Computed properties of La5Y3Sb8 (R-3m)

The starting structure is a calculated one from the Alexandria database (agm005711385).

We optimised the atoms and lattice with plane-wave r2SCAN in VASP, keeping the symmetry. For comparison we relaxed it with PBEsol (VASP), the machine-learned potential PET-OMAD-S and vdW-DF3-opt1 (Quantum ESPRESSO).

Computing times, on virtual CPUs of a shared Intel Xeon server
Method | k-points | One run
r2SCAN (VASP) | 4×4×4 | not given
r2SCAN (GPAW) | 4×4×4 | 2 h on 8 CPUs
PBEsol (VASP) | 4×4×4 | not given
vdW-DF3-opt1 (Quantum ESPRESSO) | 4×4×4 | not given
HSE06 (VASP) | 2×2×2 | not given
PET-OMAD-S | n/a | under 1 s on 1 CPU
One run is the wall time to compute the 16-atom cell from scratch, at fixed geometry with those k-points, plus any analysis of its bands, orbitals and charges, which differs between methods. Semilocal runs correct the energies, forces and stresses of HSE06 (VASP) for a coarse k-mesh, and a single run's time leaves them out.

vdW-DF3-opt1 is a nonlocal van der Waals functional of the third generation, whose exchange and kernel were fitted together to molecular dimers.

The crystal is trigonal (R-3m). Its primitive cell in extended XYZ format, in Å:
16
Lattice="4.5508 -2.6274 7.4201 0 5.2548 7.4201 -4.5508 -2.6274 7.4201" pbc="T T T"
Y 2.275 1.314 7.42
Y -2.275 1.314 7.42
Y 0 -2.627 7.42
Sb 0 0 5.66
Sb 0 0 16.6
Sb 0 -2.581 13.05
Sb 0 2.581 9.21
Sb 2.236 1.291 13.05
Sb -2.236 -1.291 9.21
Sb -2.236 1.291 13.05
Sb 2.236 -1.291 9.21
La 0 0 0
La 0 0 11.13
La -2.275 -1.314 3.71
La 2.275 -1.314 3.71
La 0 2.627 3.71

La has 6 Sb at 3.22 to 3.27 Å; Y has 6 Sb at 3.16 Å.

Property | Method and value
Formation energy (eV/atom) | r2SCAN gives −1.480, PBEsol gives −1.223, PET-OMAD-S gives −1.118, vdW-DF3-opt1 gives −1.264
Volume per atom (Å³) | r2SCAN gives 33.27, PBEsol gives 31.69, PET-OMAD-S gives 32.00, vdW-DF3-opt1 gives 31.97
Bulk modulus (GPa) | PET-OMAD-S gives 54

It has no band gap in r2SCAN. It has none in HSE06 either. mBJ in the program VASP has no result, as it failed a test of convergence.

At 0 K, PET-OMAD-S finds a vibration that is very soft or unstable.